Monoclinic HfZr7O4 from first principles

This crystal was built from Zr2O (Pnnm) by replacing 12.5% of the Zr by Hf in an ordered pattern.

The DFT code relaxed the cell in r2SCAN, with the DFT code's soft PAW datasets, plane waves to 500 eV, Gaussian smearing of 0.1 eV. A copy was also relaxed with PBEsol and the machine-learned potential MACE-MPA-0.

Computing times, on virtual CPUs of a shared AMD EPYC server
Method | k-points | One run
r2SCAN | 7×7×7 | 5.1 min on 1 CPU
PBEsol | 7×7×7 | 3 min on 1 CPU
r2SCAN+rVV10 | 7×7×7 | 2.6 min on 1 CPU
MACE-MPA-0 | n/a | under 1 s on 1 CPU
One run is the wall time to compute the 12-atom cell from scratch, at fixed geometry with those k-points, plus any analysis of its bands, orbitals and charges, which differs between methods.

The density of states is a broadened average over interpolated bands, and can be 20% or more from the value at the Fermi level itself.

The crystal is monoclinic (Cm). Its primitive cell in POSCAR format:
HfZr7O4
1.0
-5.1531 0.0069 -3.2074
5.1531 -0.0069 -3.2074
0.0076 -5.7369 3.2074
O Hf Zr
4 1 7
Direct
0.9975 0.0002 0.9977
0.4992 0.5 0.9992
0.2542 0.7513 0.5003
0.749 0.2461 0.5003
0.7104 0.9519 0.6623
0.2107 0.4512 0.6619
0.289 0.0488 0.3379
0.7896 0.5507 0.3403
0.2993 0.04 0.8386
0.7986 0.5393 0.8386
0.2015 0.4605 0.1615
0.701 0.96 0.1615

At 0 K, PBEsol finds no imaginary vibration at the zone centre, though MACE-MPA-0 finds it unstable against strain.

Property | Method and value
Formation energy (eV/atom) | r2SCAN gives −1.960, PBEsol gives −1.899, MACE-MPA-0 gives −1.862
Volume per atom (Å³) | r2SCAN gives 15.80, PBEsol gives 15.38, MACE-MPA-0 gives 16.17
Bulk modulus (GPa) | r2SCAN gives 167, PBEsol gives 171
Density of states within 0.4 eV of E_F (states/eV per atom) | r2SCAN gives 0.43, PBEsol gives 0.49
Shear modulus (GPa) | r2SCAN gives 105, PBEsol gives 103

It has no band gap in r2SCAN, and the states at the Fermi level are mainly Zr d.